Relaxed structures: HfAu2

In HfAu2, every Au atom was replaced by Cu or Pt. Each began in the structure of HfAu2, and the atoms and the lattice relaxed within its symmetry.

HfAu2 (I4/mmm), relaxed in LAK (VASP):
{"group": "I4/mmm", "cell": {"a": 3.602, "c": 8.849}, "sites": [["Au", "4e", 0, 0, 0.3345], ["Hf", "2a", 0, 0, 0]]}

HfAu2 (I4/mmm), relaxed in WC (SIESTA):
{"group": "I4/mmm", "cell": {"a": 3.512, "c": 8.762}, "sites": [["Au", "4e", 0, 0, 0.3326], ["Hf", "2a", 0, 0, 0]]}

HfCu2 (I4/mmm), relaxed in WC (SIESTA):
{"group": "I4/mmm", "cell": {"a": 3.222, "c": 8.373}, "sites": [["Cu", "4e", 0, 0, 0.3213], ["Hf", "2a", 0, 0, 0]]}

HfPt2 (I4/mmm), relaxed in LAK (VASP):
{"group": "I4/mmm", "cell": {"a": 3.46, "c": 8.922}, "sites": [["Hf", "2a", 0, 0, 0], ["Pt", "4e", 0, 0, 0.3433]]}

HfPt2 (I4/mmm), relaxed in WC (SIESTA):
{"group": "I4/mmm", "cell": {"a": 3.417, "c": 8.697}, "sites": [["Hf", "2a", 0, 0, 0], ["Pt", "4e", 0, 0, 0.3399]]}

HfCu2 (I4/mmm), held on the lattice of HfAu2, relaxed in r2SCAN (VASP):
{"group": "I4/mmm", "cell": {"a": 3.55, "c": 8.697}, "sites": [["Cu", "4e", 0, 0, 0.3292], ["Hf", "2a", 0, 0, 0]]}

HfCu2 (I4/mmm), held on the lattice of HfAu2, relaxed in PBEsol (VASP):
{"group": "I4/mmm", "cell": {"a": 3.521, "c": 8.648}, "sites": [["Cu", "4e", 0, 0, 0.3288], ["Hf", "2a", 0, 0, 0]]}

HfCu2 (I4/mmm), held on the lattice of HfAu2, relaxed in WC (SIESTA):
{"group": "I4/mmm", "cell": {"a": 3.512, "c": 8.762}, "sites": [["Cu", "4e", 0, 0, 0.3273], ["Hf", "2a", 0, 0, 0]]}
